Crystal record: SbAlB2P4 (P3m1)

This crystal was modelled from GaAlB2P4 (P3m1; itself made from BP by substitution) by replacing Ga by Sb.

How was it computed?
VASP relaxed the cell in r2SCAN, with PBE PAW potentials (B, Al, P, Sb), a 520 eV cutoff, Gaussian smearing of 0.1 eV. A copy was also relaxed with PBEsol (ABINIT) and the machine-learned potential PET-MAD-S 1.6.

Computing times, on virtual CPUs of a shared AMD EPYC server
Method | k-points | One run
r2SCAN (VASP) | 12×12×3 | not given
PBEsol (ABINIT) | 12×12×3 | 2.7 min on 6 CPUs
r2SCAN+D3(BJ) (GPAW) | 12×12×3 | not given
TASK (VASP) | 12×12×3 | not given
HSE06 (VASP) | 7×7×2 | not given
HSE12 (VASP) | 7×7×2 | not given
PET-MAD-S 1.6 | n/a | under 1 s on 1 CPU
One run is the wall time to compute the 8-atom cell from scratch, at fixed geometry with those k-points, plus any analysis of its bands, orbitals and charges, which differs between methods.

The cell's proportions changed by 24% as it relaxed. A machine-learned potential finds that this structure, once disturbed, distorts and gains at least 17 meV per atom. The formation energy's elemental references include orthorhombic P. The density of states is a broadened average over interpolated bands, and can be 20% or more from the value at the Fermi level itself.

What does the calculation predict?
Formation energy (eV/atom): r2SCAN gives −0.051, PBEsol gives −0.039, PET-MAD-S 1.6 gives −0.061
Volume per atom (Å³): r2SCAN gives 17.30, PBEsol gives 16.44, PET-MAD-S 1.6 gives 17.41
Bulk modulus (GPa): PET-MAD-S 1.6 gives 66
Density of states at E_F (states/eV per atom): r2SCAN gives 0.21, PBEsol gives 0.20

It has no band gap in r2SCAN.

What is known of its stability?
At 0 K, PET-MAD-S 1.6 finds no imaginary vibration in a supercell of 32 atoms.

Where are the atoms?
The crystal is trigonal (P3m1). Its primitive cell in JSON:
{"lattice_angstrom": [[3.3596, 0.0, 0.0], [-1.6798, 2.9095, 0.0], [0.0, 0.0, 14.1586]], "species": ["B", "B", "Al", "P", "P", "P", "P", "Sb"], "fractional": [[0.0, 0.0, 0.2135], [0.6667, 0.3333, 0.0272], [0.0, 0.0, 0.8124], [0.0, 0.0, 0.3528], [0.6667, 0.3333, 0.1687], [0.0, 0.0, 0.9818], [0.6667, 0.3333, 0.7238], [0.6667, 0.3333, 0.4697]]}